Orthorhombic Sr2OsO2S2 from first principles

Sr2OsO2S2 was derived from Sr2RuO2S2 (Imm2; itself made from Sr2RuO4 by substitution) by replacing Ru by Os.

How was it computed?
Structure relaxed by PBE in the program VASP. Relaxed separately: the machine-learned potential MACE-MPA-0.

Computing times, on virtual CPUs of a shared server
Method | k-points | One run
PBE (VASP) | 10×10×10 | 4.1 min on 2 CPUs
r2SCAN (VASP) | 10×10×10 | 4.7 min on 4 CPUs
MACE-MPA-0 | n/a | under 1 s on 1 CPU
One run is the wall time to compute the 7-atom cell from scratch, at fixed geometry with those k-points, plus any analysis of its bands, orbitals and charges, which differs between methods.

A machine-learned potential finds that this structure, once disturbed, distorts and gains at least 13 meV per atom. The density of states is a broadened average over interpolated bands, and can be 20% or more from the value at the Fermi level itself. The formation energy's elemental references include the S8 molecule.

Where are the atoms?
The crystal is orthorhombic (Imm2). Its primitive cell in extended XYZ format, in Å:
7
Lattice="0 3.8835 0 0 0 4.6561 7.2202 -1.9418 -2.3281" pbc="T T T"
O 4.869 1.942 2.328
O 6.864 0 2.328
S 2.314 0 0
S 0.24 0 2.328
Sr 2.46 1.942 2.328
Sr 5.226 0 0
Os 6.906 1.942 2.328

What is known of its stability?
At 0 K, MACE-MPA-0 finds it unstable, with imaginary vibration at the zone centre (down to 76i cm⁻¹).

What does the calculation predict?
Method | Formation energy (eV/atom) | Volume per atom (Å³) | Density of states at E_F (states/eV per atom)
PBE | −1.483 | 18.65 | 0.37
MACE-MPA-0 | −1.586 | 19.06 | n/a

It has no band gap in PBE, and the states at the Fermi level are mainly Os d.